Relaxed structures: GdNi2

One point defect at a time was put into GdNi2: Ni vacancy; Gd vacancy; O interstitial. The perfect cell has 24 atoms. Its lattice was held, and the atoms relaxed.

A neutral Ni vacancy in GdNi2 (Fd-3m), 24-atom cell, spin-polarized, relaxed in PBEsol:
{"group": "R-3m", "cell": {"a": 10.008, "c": 12.258}, "sites": [["Gd", "6c", 0, 0, 0.1233], ["Gd", "18h", 0.0035, 0.5017, 0.1245], ["Ni", "9d", 0, 0.5, 0.5], ["Ni", "18f", 0, 0.2518, 0], ["Ni", "18h", 0.0825, 0.165, 0.6712]]}

A neutral Ni vacancy in GdNi2 (Fd-3m), 24-atom cell, spin-polarized, relaxed in r2SCAN:
{"group": "R-3m", "cell": {"a": 10.106, "c": 12.378}, "sites": [["Gd", "6c", 0, 0, 0.123], ["Gd", "18h", 0.0034, 0.5017, 0.1244], ["Ni", "9d", 0, 0.5, 0.5], ["Ni", "18f", 0, 0.252, 0], ["Ni", "18h", 0.0825, 0.1649, 0.6723]]}

A neutral Gd vacancy in GdNi2 (Fd-3m), 24-atom cell, spin-polarized, relaxed in PBEsol:
{"group": "P-43m", "cell": {"a": 7.077}, "sites": [["Gd", "3c", 0, 0.5, 0.5], ["Gd", "4e", 0.2035, 0.2035, 0.2035], ["Ni", "4e", 0.3782, 0.3782, 0.6218], ["Ni", "12i", 0.1332, 0.1332, 0.6148]]}

A neutral Gd vacancy in GdNi2 (Fd-3m), 24-atom cell, spin-polarized, relaxed in r2SCAN:
{"group": "P-43m", "cell": {"a": 7.146}, "sites": [["Gd", "3c", 0, 0.5, 0.5], ["Gd", "4e", 0.2014, 0.2014, 0.2014], ["Ni", "4e", 0.3787, 0.3787, 0.6213], ["Ni", "12i", 0.1339, 0.1339, 0.6142]]}

A neutral O interstitial in GdNi2 (Fd-3m), 24-atom cell, spin-polarized, relaxed in PBEsol:
{"group": "R3m", "cell": {"a": 10.008, "c": 12.258}, "sites": [["Gd", "3a", 0, 0, 0.534], ["Gd", "3a", 0, 0, 0.7636], ["Gd", "9b", 0.1689, 0.3378, 0.817], ["Gd", "9b", 0.176, 0.352, 0.0704], ["Ni", "3a", 0, 0, 0.1089], ["Ni", "9b", 0.0886, 0.1772, 0.2702], ["Ni", "9b", 0.1681, 0.0841, 0.951], ["Ni", "9b", 0.1709, 0.3418, 0.4478], ["Ni", "18c", 0.0015, 0.254, 0.6143], ["O", "3a", 0, 0, 0.3638]]}

A neutral O interstitial in GdNi2 (Fd-3m), 24-atom cell, spin-polarized, relaxed in r2SCAN:
{"group": "R3m", "cell": {"a": 10.106, "c": 12.378}, "sites": [["Gd", "3a", 0, 0, 0.5349], ["Gd", "3a", 0, 0, 0.7657], ["Gd", "9b", 0.1696, 0.3391, 0.8161], ["Gd", "9b", 0.1769, 0.3539, 0.0698], ["Ni", "3a", 0, 0, 0.1085], ["Ni", "9b", 0.0885, 0.1771, 0.2702], ["Ni", "9b", 0.1684, 0.0842, 0.9512], ["Ni", "9b", 0.1713, 0.3427, 0.4479], ["Ni", "18c", 0.0012, 0.254, 0.6143], ["O", "3a", 0, 0, 0.3642]]}
